Crystal record: CuInSb (P4/nmm)

CuInSb was derived from AuInSb (P4/nmm; itself made from AuIn2 by substitution) by replacing Au by Cu.

How was it computed?
Structure relaxed by r2SCAN in our DFT code. Relaxed separately: PBEsol (our DFT code).

Computing times, on virtual CPUs of a shared AMD EPYC server
Method | k-points | One run
r2SCAN (our DFT code) | 7×7×5 | 36 s on 1 CPU
PBEsol (our DFT code) | 7×7×5 | 24 s on 1 CPU
rSCAN (VASP) | 7×7×5 | not given
OFR2 (VASP) | 7×7×5 | not given
HSE06 (our DFT code) | 6×6×4 | 1.8 min on 2 CPUs
One run is the wall time to compute the 6-atom cell from scratch, at fixed geometry with those k-points, plus any analysis of its bands, orbitals and charges, which differs between methods.

The plasma energy is the unscreened one, from the bands' slopes on the Fermi surface, which was sampled on a fine grid of its own, and not on the k-mesh. It is not the plasmon's energy, which is shifted by transitions between bands. Among metals that have been measured, Drude fits to optical data mostly come within 10% of such values for simple and noble metals. They are up to about 40% lower for transition metals and their compounds, and lower still for strongly correlated ones. The mean over directions is a root mean square. The resistivity is only the part that phonons cause in a perfect, ordered crystal, by the Boltzmann equation with harmonic phonons and no thermal expansion. In tests, half of 74 compounds measured 1.1 to 2 times r2SCAN's value, or 1.2 to 2.1 times PBEsol's, in part from their defects. A quarter measured more, carbides often several times as much, and a few about a third less than was computed. The mean over directions is the inverse of the mean conductivity, and is near a polycrystal's value.

Where are the atoms?
Tetragonal, P4/nmm (No. 129, origin choice 1), with a = 4.566 Å, c = 6.378 Å
In 2a (0, 0, 0)
Sb 2b (0, 0, 1/2)
Cu 2c (0, 1/2, 0.251)

What does the calculation predict?
Method | Formation energy (eV/atom) | Volume per atom (Å³) | Resistivity from phonons at 300 K (mean over directions), in μΩ cm | Drude plasma energy (mean over directions), in eV
r2SCAN | 0.053 | 22.17 | 10.9 | 7.23
PBEsol | 0.049 | 21.69 | 9.7 | 7.26

It has no band gap in r2SCAN. It has none in HSE06 either.

What is known of its stability?
At 0 K, r2SCAN finds no imaginary vibration in a supercell of 108 atoms. In r2SCAN it is unstable against its elements.